Relaxed structures: Be2Co4GaGe

Films of Be2Co4GaGe with (11-20) faces were cut to different thicknesses. Each has the bulk's composition, and bare surfaces. Indices refer to the conventional cell of the ordered crystal (R-3m). The in-plane lattice was held at the bulk's, and all atoms relaxed.

The (11-20) surface of Be2Co4GaGe (R-3m), 3.8 Å film, relaxed in PBEsol (GPAW):
16
Lattice="6.6828 -0.0001 0 -2.2261 6.2989 0 0 0 14.921" pbc="T T F"
Ga 3.341 0 6.195
Ge -1.113 3.149 6.248
Co 5.641 0.766 6.628
Be 1.144 1.572 6.551
Co 3.306 2.415 6.64
Co 1.151 3.884 6.64
Be 3.313 4.727 6.551
Co -1.185 5.533 6.628
Co 2.264 0.735 8.281
Co -0.072 2.383 8.293
Co 4.528 3.915 8.293
Co 2.193 5.564 8.281
Be 4.426 1.577 8.37
Be 0.031 4.722 8.37
Ge 0 0 8.673
Ga 2.228 3.149 8.726

The (11-20) surface of Be2Co4GaGe (R-3m), 5.8 Å film, relaxed in PBEsol (GPAW):
24
Lattice="6.6828 -0.0001 0 -2.2261 6.2989 0 0 0 16.842" pbc="T T F"
Ga 3.341 0 6.271
Ge -1.113 3.149 6.318
Co 5.587 0.808 6.587
Be 1.149 1.572 6.606
Co 3.37 2.378 6.562
Co 1.087 3.921 6.562
Be 3.308 4.727 6.606
Co -1.13 5.49 6.587
Ge 0 0 8.421
Co 2.276 0.738 8.421
Be 4.428 1.578 8.421
Co -0.063 2.392 8.421
Ga 2.228 3.149 8.421
Co 4.519 3.906 8.421
Be 0.028 4.721 8.421
Co 2.181 5.561 8.421
Be 1.149 1.572 10.236
Be 3.308 4.727 10.236
Co 5.587 0.808 10.255
Co 3.37 2.378 10.28
Co 1.087 3.921 10.28
Co -1.13 5.49 10.255
Ge -1.113 3.149 10.524
Ga 3.341 0 10.571

The (11-20) surface of Be2Co4GaGe (R-3m), 7.7 Å film, relaxed in PBEsol (GPAW):
32
Lattice="6.6828 -0.0001 0 -2.2261 6.2989 0 0 0 18.763" pbc="T T F"
Ga 3.341 0 6.252
Ge -1.113 3.149 6.305
Be 1.144 1.579 6.537
Be 3.313 4.72 6.537
Co 5.602 0.801 6.58
Co 3.356 2.389 6.564
Co 1.1 3.91 6.564
Co -1.145 5.498 6.58
Ge 0 0 8.45
Co 2.232 0.762 8.375
Be 4.421 1.573 8.43
Co -0.04 2.37 8.408
Co 4.496 3.929 8.408
Be 0.036 4.726 8.43
Co 2.225 5.537 8.375
Ga 2.228 3.149 8.463
Ga 3.341 0 10.3
Be 1.149 1.576 10.333
Ge -1.113 3.149 10.313
Be 3.307 4.722 10.333
Co 5.609 0.78 10.355
Co 3.338 2.387 10.388
Co 1.118 3.912 10.388
Co -1.153 5.519 10.355
Co 2.214 0.76 12.199
Be 4.426 1.571 12.226
Co -0.032 2.348 12.183
Co 4.489 3.95 12.183
Be 0.031 4.728 12.226
Co 2.243 5.538 12.199
Ge 0 0 12.458
Ga 2.228 3.149 12.511

The (11-20) surface of Be2Co4GaGe (R-3m), 9.6 Å film, relaxed in PBEsol (GPAW):
40
Lattice="6.6828 -0.0001 0 -2.2261 6.2989 0 0 0 20.684" pbc="T T F"
Ga 3.341 0 6.26
Ge -1.113 3.149 6.307
Be 1.145 1.575 6.547
Be 3.311 4.723 6.547
Co 5.603 0.8 6.572
Co 3.354 2.39 6.554
Co 1.102 3.908 6.554
Co -1.147 5.499 6.572
Ge 0 0 8.44
Co 2.235 0.76 8.388
Be 4.424 1.569 8.392
Co -0.041 2.37 8.413
Ga 2.228 3.149 8.447
Co 4.498 3.929 8.413
Be 0.032 4.73 8.392
Co 2.222 5.538 8.388
Ga 3.341 0 10.342
Co 5.59 0.798 10.342
Be 1.157 1.581 10.342
Co 3.377 2.365 10.342
Ge -1.113 3.149 10.342
Co 1.08 3.934 10.342
Be 3.299 4.718 10.342
Co -1.133 5.501 10.342
Ge 0 0 12.244
Ga 2.228 3.149 12.237
Co 2.235 0.76 12.296
Be 4.424 1.569 12.292
Co -0.041 2.37 12.271
Co 4.498 3.929 12.271
Be 0.032 4.73 12.292
Co 2.222 5.538 12.296
Co 5.603 0.8 14.112
Be 1.145 1.575 14.137
Co 3.354 2.39 14.13
Co 1.102 3.908 14.13
Be 3.311 4.723 14.137
Co -1.147 5.499 14.112
Ga 3.341 0 14.424
Ge -1.113 3.149 14.377
